Relaxed structures: ZnO

A uniaxial stress strained ZnO along [100]. Positive strain is tensile. The atoms and the rest of the lattice relaxed, so that the only stress is the imposed one.

ZnO (P42/mnm), -0.75% uniaxial strain along [100], relaxed in PBEsol (VASP):
{"group": "Pnnm", "cell": {"a": 5.486, "b": 5.547, "c": 3.256}, "sites": [["O", "4g", 0.184, 0.8195, 0.5], ["Zn", "4g", 0.1829, 0.1818, 0.5]]}

ZnO (P42/mnm), -1.5% uniaxial strain along [100], relaxed in PBEsol (VASP):
{"group": "Pnnm", "cell": {"a": 5.445, "b": 5.567, "c": 3.261}, "sites": [["O", "4g", 0.1872, 0.822, 0.5], ["Zn", "4g", 0.1824, 0.1827, 0.5]]}

ZnO (P42/mnm), -2.25% uniaxial strain along [100], relaxed in PBEsol (VASP):
{"group": "Pnnm", "cell": {"a": 5.403, "b": 5.586, "c": 3.268}, "sites": [["O", "4g", 0.1897, 0.8236, 0.5], ["Zn", "4g", 0.1829, 0.1827, 0.5]]}

ZnO (P42/mnm), -2.25% uniaxial strain along [100], other dimensions held, relaxed in PBEsol (VASP):
{"group": "Pnnm", "cell": {"a": 5.403, "b": 5.528, "c": 3.249}, "sites": [["O", "4g", 0.1892, 0.8233, 0.5], ["Zn", "4g", 0.1812, 0.1846, 0.5]]}
